PdFe3CuNi2 (P1)

PdFe3CuNi2 was built from PtNi6 (R-3; itself made from Ni by substitution) by replacing 66.7% of the Ni by Cu in an ordered pattern, then replacing Pt by Pd, then replacing 75% of the Cu by Fe in an ordered pattern.

How was it computed?
r2SCAN: meta-GGA DFT (our DFT code), gave the structure
HSE06: hybrid DFT (our DFT code), at the r2SCAN geometry
PBEsol: plane-wave DFT (our DFT code), relaxed for itself

Computing times, on virtual CPUs of a shared AMD EPYC server
Method | k-points | One run
r2SCAN (our DFT code) | 9×9×9 | 4.6 min on 4 CPUs
r2SCAN (VASP) | 9×9×9 | not given
PBEsol (our DFT code) | 9×9×9 | 3.2 min on 2 CPUs
HISS (our DFT code) | 7×7×7 | 4.7 min on 8 CPUs
HSE06 (our DFT code) | 7×7×7 | 4.5 min on 8 CPUs
One run is the wall time to compute the 7-atom cell from scratch, at fixed geometry with those k-points, plus any analysis of its bands, orbitals and charges, which differs between methods.

r2SCAN tends to overstate a metal's moments. HSE06 tends to make a metal's bands too wide and its moments too large, so a GGA is often nearer to measurement. The density of states is a broadened average over interpolated bands, and can be 20% or more from the value at the Fermi level itself. Bulk PdFe3CuNi2 was computed with parallel spins. At its relaxed geometry under PBEsol, the lower of two antiparallel starts ends about 50 meV per magnetic atom higher, and no other order was tried.

What does the calculation predict?
Formation energy (eV/atom): r2SCAN gives −0.010, PBEsol gives 0.032
Spin moment per atom (μB): r2SCAN gives 1.52, HSE06 gives 1.61, PBEsol gives 1.36
Volume per atom (Å³): r2SCAN gives 12.01, PBEsol gives 11.58
Density of states within 0.4 eV of E_F (states/eV per atom): r2SCAN gives 0.68, HSE06 gives 0.29, PBEsol gives 0.86

It has no band gap in r2SCAN, and the states at the Fermi level are mainly Fe d and Ni d. It has none in HISS or HSE06 either.

What is known of its stability?
At 0 K, the machine-learned potential MACE-MPA-0 finds no imaginary vibration in a supercell of 56 atoms.

Where are the atoms?
The crystal is triclinic (P1). Its primitive cell in fractional coordinates:
a, b, c = 4.434, 4.489, 4.432 Å; α, β, γ = 99°, 100.19°, 99.4°
Fe 0.6536 0.8047 0.0892
Fe 0.3473 0.2005 0.9195
Fe 0.0691 0.644 0.7828
Ni 0.796 0.0703 0.6524
Ni 0.2108 0.9268 0.3508
Cu 0.9253 0.3568 0.2065
Pd 0.4979 0.497 0.4988